Magnetic moments of EuMgGe (Pnma)

The starting structure is Materials Project mp-867152.

Method
VASP relaxed the atoms and the lattice in PBE+U, with PBE PAW potentials (Mg, Ge_d, Eu), a 520 eV cutoff, Gaussian smearing of 0.1 eV, U = 6 eV on Eu f and 6×3×2 k-points along the computed cell's own vectors. The spins are collinear and spin–orbit coupling is left out, so no moment has an orbital part. An atom's moment is the part within a sphere round it, so the atoms' moments needn't add up to the cell's. In a test, a search of spin orders like the one below ended with antiparallel spins for three in four known antiferromagnets, and with parallel ones for seven in eight ferromagnets.

Computing times, on virtual CPUs of a shared Intel Xeon server
Method | k-points | Work | Runs | Total CPU time
PBE+U (VASP) | 6×3×2 | 1 cell of 24 atoms, relaxed | 8 | 29 h
A total includes any relaxation, mostly from another method's geometry, and further runs for band edges, spin states, other properties or references, whose cells and meshes can differ.

The PBE+U formation energy is against the pure elements, each relaxed by the same method, and has no fitted corrections. In a test on known compounds, such values lay typically 0.05 eV per atom from measured enthalpies, and over 0.18 in one case of ten. It doesn't show whether the crystal is stable against other compounds.

Results
Property | Method and value
Net spin moment of the 24-atom cell | PBE+U gives 0.00 μB
Formation energy | PBE+U gives −0.558 eV/atom
Volume | PBE+U gives 25.38 Å³ per atom

In PBE+U the state given has antiparallel spins that cancel, and no gap or one of under 0.1 eV. Its spins started with sizes of 7 μB on Eu. The cell was doubled to hold this order. The crystal was first relaxed from a start with parallel spins, and two other patterns of signs were then tried at that geometry. The lower lay 2 meV per atom of Eu below the first state, so it was relaxed in its turn and is the one given. The first had parallel spins, with a net moment of 56.10 μB for this cell. So small a difference leaves the true order open. The relaxation kept the symmetry of the atoms and their starting spins. Any distortions of under 0.02 Å were then averaged out.

Structure
The crystal is orthorhombic (Pnma). Its 24-atom cell in POSCAR format:
EuMgGe
1.0
0 4.6015 0
0 0 8.5041
15.5631 0 0
Mg Ge Eu
8 8 8
Direct
0.75 0.9359 0.0721
0.75 0.5641 0.3221
0.25 0.4359 0.1779
0.25 0.0641 0.4279
0.75 0.9359 0.5721
0.75 0.5641 0.8221
0.25 0.4359 0.6779
0.25 0.0641 0.9279
0.75 0.8883 0.389
0.75 0.6117 0.139
0.25 0.3883 0.361
0.25 0.1117 0.111
0.75 0.8883 0.889
0.75 0.6117 0.639
0.25 0.3883 0.861
0.25 0.1117 0.611
0.25 0.8171 0.2417
0.25 0.6829 0.4917
0.75 0.3171 0.0083
0.75 0.1829 0.2583
0.25 0.8171 0.7417
0.25 0.6829 0.9917
0.75 0.3171 0.5083
0.75 0.1829 0.7583

Spin moments in μB, in the same order of atoms:
PBE+U: 0.00 0.00 0.00 0.00 0.00 0.00 0.00 0.00 −0.04 0.00 −0.04 0.00 0.04 0.00 0.04 0.00 6.75 6.74 −6.75 6.74 −6.75 −6.74 6.75 −6.74